PdCuSn2 (Pnnm)

PdCuSn2 was derived from AuCuSn2 (Pnnm; itself made from AuSn by substitution) by replacing Au by Pd.

Method
Quantum ESPRESSO relaxed the cell in PBE, with GBRV 1.5 ultrasoft PBE pseudopotentials, cutoffs of 60 Ry for the orbitals and 480 Ry for the density, and Gaussian smearing of 0.1 eV. A copy was also relaxed with the machine-learned potential SevenNet-0 and RPBE (VASP).

Computing times, on virtual CPUs of a shared server
Method | k-points | One run
PBE (Quantum ESPRESSO) | 7×5×8 | 3.5 min on 8 CPUs
RPBE (VASP) | 7×5×8 | not given
SevenNet-0 | n/a | under 1 s on 1 CPU
One run is the wall time to compute the 8-atom cell from scratch, at fixed geometry with those k-points, plus any analysis of its bands, orbitals and charges, which differs between methods.

The density of states is a broadened average over interpolated bands, and can be 20% or more from the value at the Fermi level itself.

Structure
The crystal is orthorhombic (Pnnm). Its primitive cell in JSON:
{"lattice_angstrom": [[0.0, 5.3693, 0.0], [0.0, 0.0, 7.1445], [4.1705, 0.0, 0.0]], "species": ["Cu", "Cu", "Sn", "Sn", "Sn", "Sn", "Pd", "Pd"], "fractional": [[0.0, 0.0, 0.0], [0.5, 0.5, 0.5], [0.7434, 0.337, 0.0], [0.2434, 0.163, 0.5], [0.7566, 0.837, 0.5], [0.2566, 0.663, 0.0], [0.5, 0.0, 0.0], [0.0, 0.5, 0.5]]}

Properties
Property | PBE | SevenNet-0 | RPBE
Formation energy (eV/atom) | −0.272 | −0.300 | −0.255
Volume per atom (Å³) | 20.00 | 20.07 | 20.54
Bulk modulus (GPa) | n/a | 98 | n/a
Density of states at E_F (states/eV per atom) | 0.38 | n/a | 0.38
Highest phonon at Γ (cm⁻¹) | n/a | 208 | n/a

It has no band gap in PBE.

Stability
At 0 K, local-orbital WC in the program SIESTA finds no imaginary vibration at the zone centre.